La2LuAlO6 (I4/m)

The starting structure is that of LaAlO3 (I4/mcm), with half of the Al replaced by Lu in one ordered arrangement.

Structure relaxed by HSE06 in the program VASP. Relaxed separately: r2SCAN (VASP) and the machine-learned potential MACE-MPA-0+D3(BJ).

Computing times, on virtual CPUs of a shared Intel Xeon server
Method | k-points | One run
HSE06 (VASP) | 2×2×2 | 9.8 min on 2 CPUs
r2SCAN (VASP) | 7×7×7 | 3.4 min on 4 CPUs
SCAN+rVV10 (VASP) | 7×7×7 | 2.6 min on 8 CPUs
B3LYP (VASP) | 4×4×4 | 8.5 min on 16 CPUs
HSE06+BSE (VASP) | 6×6×6 | 34 min on 16 CPUs
MACE-MPA-0+D3(BJ) | n/a | under 1 s on 1 CPU
One run is the wall time to compute the 10-atom cell from scratch, at fixed geometry with those k-points, plus any analysis of its bands, orbitals and charges, which differs between methods. Semilocal runs correct the energies, forces and stresses of HSE06 (VASP) for a coarse k-mesh, and a single run's time leaves them out. The time of a method with +BSE in its name includes its semilocal bands and screening, but not the run whose gap it borrows.

A machine-learned potential finds that this structure, once disturbed, distorts and gains at least 20 meV per atom. Optical values are for the mean permittivity over polarisations, from direct transitions, broadened by 0.1 eV or more, and lack excitons, local fields and phonons. They have a k-mesh of their own (10×10×10), which can leave them a few per cent off. For HSE06 they come from its own bands, often on a coarser mesh. The onset of absorption is not the band gap. In tests on known crystals, it was typically 23% too low in PBEsol and 8% too low in r2SCAN, but 9% too high with the hybrid HSE06. In tests on transparent crystals, the index at 589 nm was typically 11% too high in PBEsol and 6% too high in r2SCAN, and 3 or 4% off with the hybrid HSE06. The HSE06 k-mesh is coarse, which can put its gap about 0.1 eV off.

Tetragonal, I4/m (No. 87), with a = 5.626 Å, c = 7.993 Å
O 8h (0.199, 0.332, 0), 4e (0, 0, 0.266)
Al 2b (0, 0, 1/2)
La 4d (0, 1/2, 1/4)
Lu 2a (0, 0, 0)

La has 8 O at 2.48 to 2.82 Å; Lu has 6 O at 2.13 to 2.18 Å; Al has 6 O at 1.87 to 1.94 Å.

At 0 K, MACE-MPA-0+D3(BJ) finds it unstable, with imaginary vibration at the zone centre (down to 139i cm⁻¹).

Band gap (eV): HSE06 gives 4.75, r2SCAN gives 3.60
Formation energy (eV/atom): HSE06 gives −3.494, r2SCAN gives −3.684, MACE-MPA-0+D3(BJ) gives −3.636
Volume per atom (Å³): HSE06 gives 12.65, r2SCAN gives 12.68, MACE-MPA-0+D3(BJ) gives 12.50
Onset of strong absorption (10 per μm), in eV: HSE06 gives 6.60, r2SCAN gives 4.79
Reflectance at 589 nm (%): HSE06 gives 11.6, r2SCAN gives 13.8
Refractive index at 589 nm: HSE06 gives 2.03, r2SCAN gives 2.18

In HSE06 the gap is nearly direct; the valence edge is mainly O p; the conduction edge is mainly La d. PBEsol in the program GPAW has no result, as it didn't converge within the allowed steps. LDA in the program GPAW has no result, as it didn't converge within the allowed steps. Excitons were added by the Bethe-Salpeter equation (HSE06+BSE, in VASP), on r2SCAN bands moved rigidly to the gap of HSE06. The equation's k-mesh and limited bands can put its refractive index 5% off, or 10% near the absorption edge. HSE06's gap is often 1 to 3 eV too narrow in a wide-gap crystal, and about 1 eV in a thin film, which puts the excitons too low by as much, and an index up to 15% too high. In HSE06+BSE, the mean refractive index at 589 nm is 2.10.